Ta2SiGe (Cmmm)

This crystal was modelled from Ti2SiGe (Cmmm; itself made from TiSi by substitution) by replacing Ti by Ta.

The geometry is from r2SCAN (our DFT code, 500 eV cutoff) under symmetry constraints. Single-point runs followed with the hybrid HSE06 (our DFT code). Values from PBEsol (our DFT code) and r2SCAN-L (VASP) follow a separate relaxation.

Computing times, on virtual CPUs of a shared AMD EPYC server
Method | k-points | One run
r2SCAN (our DFT code) | 13×13×5 | 34 s on 1 CPU
r2SCAN (VASP) | 13×13×5 | not given
PBEsol (our DFT code) | 13×13×5 | 24 s on 1 CPU
r2SCAN-L (VASP) | 13×13×5 | not given
HSE06 (our DFT code) | 11×11×4 | 88 s on 2 CPUs
HSE12 (our DFT code) | 11×11×4 | 80 s on 2 CPUs
One run is the wall time to compute the 4-atom cell from scratch, at fixed geometry with those k-points, plus any analysis of its bands, orbitals and charges, which differs between methods.

A machine-learned potential finds that this structure, once disturbed, distorts and gains at least 78 meV per atom. The Fermi velocity is from interpolated bands, which at times puts it 10 to 20% too low. HSE06 tends to make a metal's bands too wide and its moments too large, so a GGA is often nearer to measurement. r2SCAN-L is an orbital-free form of r2SCAN, which takes the density's Laplacian in place of the kinetic energy density. The density of states is a broadened average over interpolated bands, and can be 20% or more from the value at the Fermi level itself.

Property | Method and value
Formation energy (eV/atom) | r2SCAN gives −0.140, PBEsol gives −0.218, r2SCAN-L gives −0.066
Volume per atom (Å³) | r2SCAN gives 16.12, PBEsol gives 15.91, r2SCAN-L gives 16.31
Bulk modulus (GPa) | PBEsol gives 184
Density of states at E_F (states/eV per atom) | r2SCAN gives 0.40, HSE06 gives 0.32, PBEsol gives 0.41, r2SCAN-L gives 0.42
Shear modulus (GPa) | PBEsol gives 82
Debye temperature from elasticity (K) | PBEsol gives 346
Highest phonon at Γ (cm⁻¹) | PBEsol gives 404
Mean Fermi velocity (10⁵ m/s) | r2SCAN gives 7.8, HSE06 gives 9.4, PBEsol gives 7.5, r2SCAN-L gives 7.4

It has no band gap in r2SCAN, and the states at the Fermi level are mainly Ta d. It has none in HSE06 or HSE12 either. The machine-learned potential SevenNet-l3i5 has no result, as it relaxes the crystal to another structure.

At 0 K, PBEsol finds it unstable, with imaginary vibration at the zone centre (down to 92i cm⁻¹).

Orthorhombic, Cmmm (No. 65), with a = 3.581 Å, b = 4.744 Å, c = 7.592 Å
Si 2a (0, 0, 0)
Ta 4l (0, 1/2, 0.241)
Ge 2d (0, 0, 1/2)